Crystal record: In2AlGaN3Sb (Cm)

In2AlGaN3Sb was derived from In2Ga2N3As (Cm; itself made from GaN by substitution) by replacing 50% of the Ga by Al in an ordered pattern, then replacing As by Sb.

The geometry is from r2SCAN (our DFT code, 500 eV cutoff) under symmetry constraints. Values from the hybrid HSE06 (our DFT code) and PBEsol (our DFT code) follow a separate relaxation.

Computing times, on virtual CPUs of a shared AMD EPYC server
Method | k-points | One run
r2SCAN (our DFT code) | 11×7×11 | 3.4 min on 2 CPUs
PBEsol (our DFT code) | 11×7×11 | 3 min on 1 CPU
TPSS (VASP) | 11×7×11 | not given
rMGGAC (VASP) | 11×7×11 | not given
HSE06 (our DFT code) | 9×6×9 | 86 s on 8 CPUs
One run is the wall time to compute the 8-atom cell from scratch, at fixed geometry with those k-points, plus any analysis of its bands, orbitals and charges, which differs between methods.

HSE06 tends to make a metal's bands too wide and its moments too large, so a GGA is often nearer to measurement. The density of states is a broadened average over interpolated bands, and can be 20% or more from the value at the Fermi level itself.

data_In2AlGaN3Sb
_symmetry_space_group_name_H-M 'Cm'
_symmetry_Int_Tables_number 8
_cell_length_a 13.637
_cell_length_b 3.354
_cell_length_c 6.958
_cell_angle_alpha 90
_cell_angle_beta 113.16
_cell_angle_gamma 90
loop_
_atom_site_label
_atom_site_fract_x
_atom_site_fract_y
_atom_site_fract_z
N1 0.8423 0 0.6018
N2 0.5478 0 0.8662
N3 0.2988 0 0.9243
Al1 0.2956 0 0.6424
Ga1 0.9924 0 0.6996
Sb1 0.0803 0 0.4245
In1 0.4701 0 0.0861
In2 0.7227 0 0.0052

At 0 K, r2SCAN finds no imaginary vibration at the zone centre.

Method | Formation energy (eV/atom) | Volume per atom (Å³) | Bulk modulus (GPa) | Density of states at E_F (states/eV per atom)
r2SCAN | −0.169 | 18.29 | n/a | 0.22
HSE06 | −0.054 | 18.28 | n/a | 0.16
PBEsol | −0.091 | 17.98 | 45 | 0.24

It has no band gap in r2SCAN, and the states at the Fermi level are mainly N p, In p and In s. It has none in HSE06 either. With 14×9×14 k-points in place of 11×7×11, r2SCAN gives a density of states at E_F of 0.27 states/eV per atom. The machine-learned potential PET-MAD-S 1.6 has no result, as it relaxes the crystal to another structure.